Relaxed structures: ZrCuGe

In ZrCuGe, every Cu atom was replaced by Ni or Ag. Each began in the structure of ZrCuGe, and the atoms and the lattice relaxed within its symmetry.

ZrCuGe (P4/nmm), relaxed in PBEsol (GPAW):
{"group": "P4/nmm", "origin": 2, "cell": {"a": 3.787, "c": 6.673}, "sites": [["Cu", "2a", 0.25, 0.75, 0], ["Ge", "2c", 0.25, 0.25, 0.2411], ["Zr", "2c", 0.25, 0.25, 0.6551]]}

ZrCuGe (P4/nmm), relaxed in N12 (VASP):
{"group": "P4/nmm", "origin": 2, "cell": {"a": 3.767, "c": 6.717}, "sites": [["Cu", "2a", 0.25, 0.75, 0], ["Ge", "2c", 0.25, 0.25, 0.2396], ["Zr", "2c", 0.25, 0.25, 0.6513]]}

ZrCuGe (P4/nmm), relaxed in BLYP (VASP):
{"group": "P4/nmm", "origin": 2, "cell": {"a": 3.9, "c": 6.87}, "sites": [["Cu", "2a", 0.25, 0.75, 0], ["Ge", "2c", 0.25, 0.25, 0.2456], ["Zr", "2c", 0.25, 0.25, 0.655]]}

ZrCuGe (P4/nmm), relaxed in MS2 (GPAW):
{"group": "P4/nmm", "origin": 2, "cell": {"a": 3.796, "c": 6.666}, "sites": [["Cu", "2a", 0.25, 0.75, 0], ["Ge", "2c", 0.25, 0.25, 0.2388], ["Zr", "2c", 0.25, 0.25, 0.6559]]}

ZrNiGe (P4/nmm), relaxed in BLYP (VASP):
{"group": "P4/nmm", "origin": 2, "cell": {"a": 3.94, "c": 6.51}, "sites": [["Ge", "2c", 0.25, 0.25, 0.2445], ["Ni", "2a", 0.25, 0.75, 0], ["Zr", "2c", 0.25, 0.25, 0.6822]]}

ZrAgGe (P4/nmm), relaxed in PBEsol (GPAW):
{"group": "P4/nmm", "origin": 2, "cell": {"a": 3.878, "c": 7.142}, "sites": [["Ag", "2a", 0.25, 0.75, 0], ["Ge", "2c", 0.25, 0.25, 0.2653], ["Zr", "2c", 0.25, 0.25, 0.6448]]}

ZrAgGe (P4/nmm), relaxed in N12 (VASP):
{"group": "P4/nmm", "origin": 2, "cell": {"a": 3.863, "c": 7.194}, "sites": [["Ag", "2a", 0.25, 0.75, 0], ["Ge", "2c", 0.25, 0.25, 0.2653], ["Zr", "2c", 0.25, 0.25, 0.642]]}

ZrAgGe (P4/nmm), relaxed in BLYP (VASP):
{"group": "P4/nmm", "origin": 2, "cell": {"a": 3.986, "c": 7.477}, "sites": [["Ag", "2a", 0.25, 0.75, 0], ["Ge", "2c", 0.25, 0.25, 0.2734], ["Zr", "2c", 0.25, 0.25, 0.6423]]}

ZrAgGe (P4/nmm), relaxed in MS2 (GPAW):
{"group": "P4/nmm", "origin": 2, "cell": {"a": 3.886, "c": 7.153}, "sites": [["Ag", "2a", 0.25, 0.75, 0], ["Ge", "2c", 0.25, 0.25, 0.2638], ["Zr", "2c", 0.25, 0.25, 0.6447]]}

ZrAgGe (P4/nmm), held on the lattice of ZrCuGe, relaxed in r2SCAN (VASP):
{"group": "P4/nmm", "origin": 2, "cell": {"a": 3.811, "c": 6.722}, "sites": [["Ag", "2a", 0.25, 0.75, 0], ["Ge", "2c", 0.25, 0.25, 0.2647], ["Zr", "2c", 0.25, 0.25, 0.6503]]}

ZrAgGe (P4/nmm), held on the lattice of ZrCuGe, relaxed in PBEsol (GPAW):
{"group": "P4/nmm", "origin": 2, "cell": {"a": 3.787, "c": 6.674}, "sites": [["Ag", "2a", 0.25, 0.75, 0], ["Ge", "2c", 0.25, 0.25, 0.2646], ["Zr", "2c", 0.25, 0.25, 0.6507]]}

ZrAgGe (P4/nmm), held on the lattice of ZrCuGe, relaxed in BLYP (VASP):
{"group": "P4/nmm", "origin": 2, "cell": {"a": 3.9, "c": 6.87}, "sites": [["Ag", "2a", 0.25, 0.75, 0], ["Ge", "2c", 0.25, 0.25, 0.27], ["Zr", "2c", 0.25, 0.25, 0.6515]]}
